Relaxed structures: Nb8N5

In Nb8N5, every Nb atom was replaced by V, Mo or Ta. Each began in the structure of Nb8N5, and the atoms and the lattice relaxed within its symmetry.

Ta8N5 (Cmmm), relaxed in PBE (Quantum ESPRESSO):
{"group": "Cmmm", "cell": {"a": 6.13, "b": 8.778, "c": 6.124}, "sites": [["N", "2b", 0, 0.5, 0], ["N", "8m", 0.25, 0.25, 0.2498], ["Ta", "4i", 0, 0.2438, 0], ["Ta", "4j", 0, 0.2533, 0.5], ["Ta", "8o", 0.2433, 0, 0.2514]]}

V8N5 (Cmmm), held on the lattice of Nb8N5, relaxed in PBE (Quantum ESPRESSO):
{"group": "Cmmm", "cell": {"a": 6.13, "b": 8.786, "c": 6.156}, "sites": [["N", "2b", 0, 0.5, 0], ["N", "8m", 0.25, 0.25, 0.2515], ["V", "4i", 0, 0.2748, 0], ["V", "4j", 0, 0.2641, 0.5], ["V", "8o", 0.2109, 0.5, 0.2661]]}
